Crystal record: Pt2AgCu (Fm-3m)

The starting structure is that of Pt2CuZn (Fm-3m), with Zn replaced by Ag.

Method
PBEsol: plane-wave DFT (VASP), gave the structure
PET-OMat-S: machine-learned potential, relaxed for itself
r2SCAN: meta-GGA DFT (VASP), at the PBEsol geometry

Computing times, on virtual CPUs of a shared server
Method | k-points | One run
PBEsol (VASP) | 10×10×10 | 44 s on 1 CPU
r2SCAN (VASP) | 10×10×10 | 6 min on 1 CPU
PET-OMat-S | n/a | under 1 s on 1 CPU
One run is the wall time to compute the 4-atom cell from scratch, at fixed geometry with those k-points, plus any analysis of its bands, orbitals and charges, which differs between methods.

A machine-learned potential finds that this structure, once disturbed, distorts and gains at least 90 meV per atom. The density of states is a broadened average over interpolated bands, and can be 20% or more from the value at the Fermi level itself. The Fermi velocity is from interpolated bands, which at times puts it 10 to 20% too low.

Structure
Cubic, Fm-3m (No. 225), with a = 6.155 Å
Cu 4a (0, 0, 0)
Ag 4b (0, 0, 1/2)
Pt 8c (1/4, 1/4, 1/4)

Stability
At 0 K, PET-OMat-S finds it unstable against strain. In PBEsol it is unstable against its elements.

Properties
Method | Formation energy (eV/atom) | Volume per atom (Å³) | Density of states at E_F (states/eV per atom) | Mean Fermi velocity (10⁵ m/s)
PBEsol | 0.112 | 14.57 | 1.02 | 3.0
PET-OMat-S | 0.090 | 15.28 | n/a | n/a
r2SCAN | n/a | n/a | 0.91 | 3.1

It has no band gap in PBEsol, and the states at the Fermi level are mainly Pt d.